Relaxed structures: YAs

One point defect at a time was put into YAs: As vacancy; H interstitial; Li interstitial. The perfect cell has 32 atoms. Its lattice was held, and the atoms relaxed.

A neutral As vacancy in YAs (Fm-3m), 32-atom cell, relaxed in PBEsol (GPAW):
{"group": "Im-3m", "cell": {"a": 11.492}, "sites": [["As", "6b", 0, 0, 0.5], ["As", "24h", 0, 0.2488, 0.2488], ["Y", "8c", 0.25, 0.25, 0.25], ["Y", "12d", 0, 0.25, 0.5], ["Y", "12e", 0, 0, 0.2545]]}

A neutral H interstitial in YAs (Fm-3m), 32-atom cell, relaxed in PBEsol (GPAW):
{"group": "R3m", "cell": {"a": 16.252, "c": 9.952}, "sites": [["As", "3a", 0, 0, 0.9916], ["As", "9b", 0.0005, 0.5003, 0.0004], ["As", "9b", 0.0829, 0.1659, 0.67], ["As", "9b", 0.1662, 0.0831, 0.3334], ["As", "18c", 0.0001, 0.2507, 0.0012], ["H", "3a", 0, 0, 0.1574], ["Y", "3a", 0, 0, 0.5019], ["Y", "9b", 0.0848, 0.1696, 0.1681], ["Y", "9b", 0.1667, 0.3334, 0.8344], ["Y", "9b", 0.1713, 0.0856, 0.8334], ["Y", "18c", 0.0001, 0.2495, 0.5013]]}

A neutral Li interstitial in YAs (Fm-3m), 32-atom cell, relaxed in PBEsol (GPAW):
{"group": "I-43m", "cell": {"a": 11.492}, "sites": [["As", "8c", 0.1226, 0.1226, 0.8774], ["As", "24g", 0.1213, 0.3735, 0.6265], ["Li", "2a", 0, 0, 0], ["Y", "8c", 0.1349, 0.1349, 0.1349], ["Y", "24g", 0.1233, 0.1233, 0.6269]]}
